Relaxed structures: Ag4Sn3Se8

Biaxial strain was applied to Ag4Sn3Se8 in the (11-20) plane. Positive strain is tensile. Indices refer to the conventional cell of the ordered crystal (R-3m). The atoms and the rest of the lattice relaxed, so that the only stress is the imposed one.

Ag4Sn3Se8 (R-3m), relaxed in r2SCAN (VASP):
{"group": "R-3m", "cell": {"a": 7.954, "c": 20.507}, "sites": [["Ag", "3a", 0, 0, 0], ["Ag", "3b", 0, 0, 0.5], ["Ag", "6c", 0, 0, 0.3666], ["Se", "6c", 0, 0, 0.2422], ["Se", "18h", 0.0219, 0.5109, 0.7559], ["Sn", "9d", 0, 0.5, 0.5]]}

Ag4Sn3Se8 (R-3m), relaxed in PBEsol (VASP):
{"group": "R-3m", "cell": {"a": 7.88, "c": 20.246}, "sites": [["Ag", "3a", 0, 0, 0], ["Ag", "3b", 0, 0, 0.5], ["Ag", "6c", 0, 0, 0.3671], ["Se", "6c", 0, 0, 0.2432], ["Se", "18h", 0.0211, 0.5105, 0.7538], ["Sn", "9d", 0, 0.5, 0.5]]}

Ag4Sn3Se8 (R-3m), -0.8% biaxial strain in the (11-20) plane, relaxed in r2SCAN (VASP):
{"group": "C2/m", "cell": {"a": 13.667, "b": 8.021, "c": 8.17, "beta": 123.89}, "sites": [["Ag", "2a", 0, 0, 0], ["Ag", "2d", 0, 0.5, 0.5], ["Ag", "4i", 0.129, 0.5, 0.9003], ["Se", "4i", 0.2429, 0, 0.7263], ["Se", "4i", 0.2479, 0, 0.2701], ["Se", "8j", 0.0107, 0.2319, 0.2648], ["Sn", "2c", 0, 0, 0.5], ["Sn", "4f", 0.25, 0.25, 0.5]]}

Ag4Sn3Se8 (R-3m), -0.8% biaxial strain in the (11-20) plane, relaxed in PBEsol (VASP):
{"group": "C2/m", "cell": {"a": 13.539, "b": 7.956, "c": 8.074, "beta": 123.98}, "sites": [["Ag", "2a", 0, 0, 0], ["Ag", "2d", 0, 0.5, 0.5], ["Ag", "4i", 0.1276, 0.5, 0.899], ["Se", "4i", 0.244, 0, 0.7289], ["Se", "4i", 0.2475, 0, 0.265], ["Se", "8j", 0.0082, 0.2319, 0.2577], ["Sn", "2c", 0, 0, 0.5], ["Sn", "4f", 0.25, 0.25, 0.5]]}

Ag4Sn3Se8 (R-3m), -1.6% biaxial strain in the (11-20) plane, relaxed in r2SCAN (VASP):
{"group": "C2/m", "cell": {"a": 13.557, "b": 8.091, "c": 8.104, "beta": 123.89}, "sites": [["Ag", "2a", 0, 0, 0], ["Ag", "2d", 0, 0.5, 0.5], ["Ag", "4i", 0.1243, 0.5, 0.9004], ["Se", "4i", 0.2437, 0, 0.726], ["Se", "4i", 0.2495, 0.5, 0.7281], ["Se", "8j", 0.0098, 0.2304, 0.262], ["Sn", "2c", 0, 0, 0.5], ["Sn", "4f", 0.25, 0.25, 0.5]]}

Ag4Sn3Se8 (R-3m), -1.6% biaxial strain in the (11-20) plane, relaxed in PBEsol (VASP):
{"group": "C2/m", "cell": {"a": 13.429, "b": 8.037, "c": 8.009, "beta": 123.98}, "sites": [["Ag", "2a", 0, 0, 0], ["Ag", "2d", 0, 0.5, 0.5], ["Ag", "4i", 0.1216, 0.5, 0.8993], ["Se", "4i", 0.2449, 0, 0.7282], ["Se", "4i", 0.2482, 0.5, 0.7314], ["Se", "8j", 0.0073, 0.2297, 0.2542], ["Sn", "2c", 0, 0, 0.5], ["Sn", "4f", 0.25, 0.25, 0.5]]}

Ag4Sn3Se8 (R-3m), -2.4% biaxial strain in the (11-20) plane, relaxed in r2SCAN (VASP):
{"group": "C2/m", "cell": {"a": 13.447, "b": 8.164, "c": 8.038, "beta": 123.89}, "sites": [["Ag", "2a", 0, 0, 0], ["Ag", "2d", 0, 0.5, 0.5], ["Ag", "4i", 0.1202, 0.5, 0.9005], ["Se", "4i", 0.2445, 0, 0.7255], ["Se", "4i", 0.2474, 0.5, 0.7267], ["Se", "8j", 0.0087, 0.2291, 0.2593], ["Sn", "2c", 0, 0, 0.5], ["Sn", "4f", 0.25, 0.25, 0.5]]}

Ag4Sn3Se8 (R-3m), -2.4% biaxial strain in the (11-20) plane, relaxed in PBEsol (VASP):
{"group": "C2/m", "cell": {"a": 13.32, "b": 8.123, "c": 7.944, "beta": 123.98}, "sites": [["Ag", "2a", 0, 0, 0], ["Ag", "2d", 0, 0.5, 0.5], ["Ag", "4i", 0.1152, 0.5, 0.8996], ["Se", "4i", 0.2448, 0.5, 0.7288], ["Se", "4i", 0.246, 0, 0.7275], ["Se", "8j", 0.0061, 0.2278, 0.251], ["Sn", "2c", 0, 0, 0.5], ["Sn", "4f", 0.25, 0.25, 0.5]]}

Ag4Sn3Se8 (R-3m), -2.4% biaxial strain in the (11-20) plane, other dimensions held, relaxed in r2SCAN (VASP):
{"group": "C2/m", "cell": {"a": 13.447, "b": 7.954, "c": 8.038, "beta": 123.89}, "sites": [["Ag", "2a", 0, 0, 0], ["Ag", "2d", 0, 0.5, 0.5], ["Ag", "4i", 0.128, 0.5, 0.9019], ["Se", "4i", 0.2434, 0, 0.7264], ["Se", "4i", 0.2475, 0, 0.2668], ["Se", "8j", 0.0088, 0.232, 0.2608], ["Sn", "2c", 0, 0, 0.5], ["Sn", "4f", 0.25, 0.25, 0.5]]}

Ag4Sn3Se8 (R-3m), -2.4% biaxial strain in the (11-20) plane, other dimensions held, relaxed in PBEsol (VASP):
{"group": "C2/m", "cell": {"a": 13.32, "b": 7.88, "c": 7.944, "beta": 123.98}, "sites": [["Ag", "2a", 0, 0, 0], ["Ag", "2d", 0, 0.5, 0.5], ["Ag", "4i", 0.1274, 0.5, 0.9007], ["Se", "4i", 0.2444, 0, 0.7285], ["Se", "4i", 0.2466, 0, 0.2615], ["Se", "8j", 0.0065, 0.2321, 0.2544], ["Sn", "2c", 0, 0, 0.5], ["Sn", "4f", 0.25, 0.25, 0.5]]}
